Relaxed structures: TaMoCo6

In TaMoCo6, one Co atom in 18 (site 2 of 2) was replaced by Mn, Fe or Ni. All runs used one cell of 24 atoms, in which the atoms and the lattice relaxed.

Ni substituting for Co (site 2 of 2) in TaMoCo6 (P-6m2), 1 in 18, spin-polarized, relaxed in PBEsol:
24
Lattice="-2.5385 -4.3969 4.0672 5.067 0.0058 4.0671 -2.5285 4.3911 4.0671" pbc="T T T"
Co -1.232 -0.708 2.036
Co 1.233 -0.71 2.037
Co -0.003 1.422 2.038
Co -1.339 -3.702 4.074
Co 0 -1.385 4.067
Co -1.201 0.693 4.067
Co 1.199 0.693 4.067
Mo 0.015 2.924 4.087
Co -2.527 3.004 4.074
Ta -0.009 -2.926 6.101
Co -1.233 -0.709 6.096
Co 1.231 -0.713 6.098
Co -0.003 1.42 6.098
Ta -2.533 1.474 6.103
Ta 2.524 1.462 6.099
Co 1.332 -3.698 8.132
Mo 2.542 -1.469 8.115
Co -0.002 -1.386 8.127
Co -1.199 0.69 8.136
Co 1.202 0.693 8.128
Mo 0.008 2.927 8.134
Co -1.235 -0.712 10.17
Ni 1.231 -0.711 10.168
Co -0.001 1.426 10.166
